Computed properties of Be2YNbSiGe (P-3m1)

Be2YNbSiGe was built from Be2YNbSi2 (P-3m1; itself made from ZrBeSi by substitution) by making a 2 + 2 superlattice of Si and Ge (0001) planes (on the ordered crystal's own axes).

PBE: plane-wave DFT, gave the structure
PET-OMAD-S: machine-learned potential, relaxed for itself
r2SCAN: meta-GGA DFT, relaxed for itself

Computing times, on virtual CPUs of a shared Intel Xeon (Granite Rapids) server
Method | k-points | One run
PBE | 10×10×2 | 45 s on 1 CPU
r2SCAN | 10×10×2 | 35 s on 1 CPU
PET-OMAD-S | n/a | under 1 s on 1 CPU
One run is the wall time to compute the 12-atom cell from scratch, at fixed geometry with those k-points, plus any analysis of its bands, orbitals and charges, which differs between methods.

The density of states is a broadened average over interpolated bands, and can be 20% or more from the value at the Fermi level itself. The k-mesh alone can make changes of about 3% in the density of states, so its trend here is hardly resolved.

The crystal is trigonal (P-3m1). Its primitive cell in extended XYZ format, in Å:
12
Lattice="3.7655 0 0 -1.8827 3.261 0 0 0 14.968" pbc="T T T"
Be 1.883 1.087 5.324
Be 1.883 1.087 12.821
Be 0 2.174 2.16
Be 0 2.174 9.631
Ge 1.883 1.087 1.943
Ge 0 2.174 5.541
Si 1.883 1.087 9.513
Si 0 2.174 12.939
Y 0 0 14.902
Y 0 0 7.55
Nb 0 0 3.742
Nb 0 0 11.226

Method | Formation energy (eV/atom) | Volume per atom (Å³) | Bulk modulus (GPa) | Density of states within 0.4 eV of E_F (states/eV per atom)
PBE | −0.521 | 15.32 | n/a | 0.24
PET-OMAD-S | −0.575 | 14.91 | 129 | n/a
r2SCAN | −0.564 | 15.24 | n/a | 0.22

It has no band gap in PBE, and the states at the Fermi level are mainly Nb d and Y d.

At 0 K, PET-OMAD-S finds it unstable, with imaginary vibration in a supercell of 48 atoms (down to 127i cm⁻¹).